Ge3Ga2Te6 (R3m)

The starting structure is that of Ge3Bi2Te6 (R3m), with Bi replaced by Ga.

rev-vdW-DF2: plane-wave DFT (VASP), gave the structure

Computing times, on virtual CPUs of a shared server
Method | k-points | One run
rev-vdW-DF2 (VASP) | 8×8×8 | 3.8 min on 16 CPUs
One run is the wall time to compute the 11-atom cell from scratch, at fixed geometry with those k-points, plus any analysis of its bands, orbitals and charges, which differs between methods.

The density of states is a broadened average over interpolated bands, and can be 20% or more from the value at the Fermi level itself.

The crystal is trigonal (R3m). Its primitive cell in POSCAR format:
Ge3Ga2Te6
1.0
2.0559 -3.5609 0
2.0559 3.5609 0
-2.0559 1.187 20.4807
Ga Ge Te
2 3 6
Direct
0.9994 0.9997 0.9991
0.5502 0.2751 0.8253
0.9057 0.4528 0.3585
0.0973 0.5487 0.646
0.4504 0.7252 0.1757
0.1666 0.0833 0.2499
0.3823 0.1911 0.5734
0.7148 0.3574 0.0722
0.2752 0.6376 0.9128
0.6207 0.8103 0.431
0.8353 0.9177 0.753

Formation energy (eV/atom): rev-vdW-DF2 gives −0.148
Volume per atom (Å³): rev-vdW-DF2 gives 27.26
Density of states within 0.4 eV of E_F (states/eV per atom): rev-vdW-DF2 gives 0.32

It has no band gap in rev-vdW-DF2, and the states at the Fermi level are mainly Te p.